Relaxed structures: Nb3Te4

Films of Nb3Te4 with (0001) faces were cut to different thicknesses. Each has the bulk's composition, and bare surfaces. The in-plane lattice was held at the bulk's, and all atoms relaxed.

Nb3Te4 (P63/m), relaxed in PBEsol (Quantum ESPRESSO):
{"group": "P6_3/m", "cell": {"a": 10.657, "c": 3.606}, "sites": [["Nb", "6h", 0.1028, 0.614, 0.75], ["Te", "2c", "1/3", "2/3", 0.25], ["Te", "6h", 0.0664, 0.3366, 0.75]]}

The (0001) surface of Nb3Te4 (P63/m), 3.6 Å film, relaxed in PBEsol (Quantum ESPRESSO):
14
Lattice="10.6569 0 0 -5.3284 9.2291 0 0 0 14.7931" pbc="T T F"
Te 5.328 3.076 4.825
Te -1.002 3.565 6.45
Te 2.743 6.579 6.45
Te -1.74 8.315 6.45
Nb 4.775 1.579 7.062
Nb 6.902 3.346 7.062
Nb 4.309 4.304 7.062
Nb 1.02 4.925 7.731
Nb -1.573 5.884 7.731
Nb 0.554 7.65 7.731
Te 7.069 0.914 8.343
Te 2.586 2.65 8.343
Te 6.331 5.665 8.343
Te 0 6.153 9.968

The (0001) surface of Nb3Te4 (P63/m), 5.4 Å film, relaxed in PBEsol (Quantum ESPRESSO):
21
Lattice="10.6569 0 0 -5.3284 9.2291 0 0 0 16.5863" pbc="T T F"
Te -1.435 3.624 6.197
Te 2.907 6.174 6.197
Te -1.472 8.66 6.197
Te 5.328 3.076 6.336
Nb 1.252 4.138 6.98
Nb -2.371 6.076 6.98
Nb 1.119 8.245 6.98
Te 7.862 0.903 8.293
Nb 4.97 1.08 8.293
Te 2.179 1.969 8.293
Nb 7.236 3.764 8.293
Nb 3.779 4.385 8.293
Te 0 6.153 8.293
Te 5.944 6.357 8.293
Nb 1.252 4.138 9.607
Nb -2.371 6.076 9.607
Nb 1.119 8.245 9.607
Te 5.328 3.076 10.25
Te -1.435 3.624 10.389
Te 2.907 6.174 10.389
Te -1.472 8.66 10.389

The (0001) surface of Nb3Te4 (P63/m), 7.2 Å film, relaxed in PBEsol (Quantum ESPRESSO):
28
Lattice="10.6569 0 0 -5.3284 9.2291 0 0 0 18.3794" pbc="T T F"
Te -1.125 3.324 6.204
Te 3.012 6.593 6.204
Te -1.887 8.541 6.204
Te 5.328 3.076 6.292
Nb 1.261 4.679 6.863
Nb -1.907 5.797 6.863
Nb 0.646 7.981 6.863
Nb 4.661 0.936 8.217
Nb 7.515 3.568 8.217
Nb 3.809 4.724 8.217
Te 7.439 0.583 8.253
Te 2.113 2.495 8.253
Te 6.433 6.151 8.253
Te 0 6.153 8.624
Te 5.328 3.076 9.756
Te -1.104 3.078 10.126
Te 3.215 6.734 10.126
Te -2.111 8.646 10.126
Nb 1.519 4.505 10.162
Nb -2.187 5.661 10.162
Nb 0.668 8.293 10.162
Nb 4.683 1.248 11.517
Nb 7.235 3.432 11.517
Nb 4.067 4.55 11.517
Te 0 6.153 12.088
Te 7.215 0.688 12.176
Te 2.317 2.636 12.176
Te 6.453 5.905 12.176

The (0001) surface of Nb3Te4 (P63/m), 9.0 Å film, relaxed in PBEsol (Quantum ESPRESSO):
35
Lattice="10.6569 0 0 -5.3284 9.2291 0 0 0 20.1725" pbc="T T F"
Te -1.369 3.498 6.117
Te 2.983 6.295 6.117
Te -1.615 8.665 6.117
Te 5.328 3.076 6.3
Nb 1.118 4.496 6.918
Nb -1.994 6.013 6.918
Nb 0.876 7.949 6.918
Te 7.595 0.683 8.164
Te 2.123 2.31 8.164
Te 6.268 6.235 8.164
Nb 4.824 1.056 8.254
Nb 7.331 3.65 8.254
Nb 3.83 4.523 8.254
Te 0 6.153 8.589
Te 5.328 3.076 10.086
Te -1.258 3.237 10.086
Nb 1.473 4.25 10.086
Nb -2.385 5.829 10.086
Te 3.154 6.521 10.086
Nb 0.912 8.38 10.086
Te -1.896 8.701 10.086
Te 0 6.153 11.584
Nb 4.824 1.056 11.918
Nb 7.331 3.65 11.918
Nb 3.83 4.523 11.918
Te 7.595 0.683 12.008
Te 2.123 2.31 12.008
Te 6.268 6.235 12.008
Nb 1.118 4.496 13.255
Nb -1.994 6.013 13.255
Nb 0.876 7.949 13.255
Te 5.328 3.076 13.873
Te -1.369 3.498 14.056
Te 2.983 6.295 14.056
Te -1.615 8.665 14.056
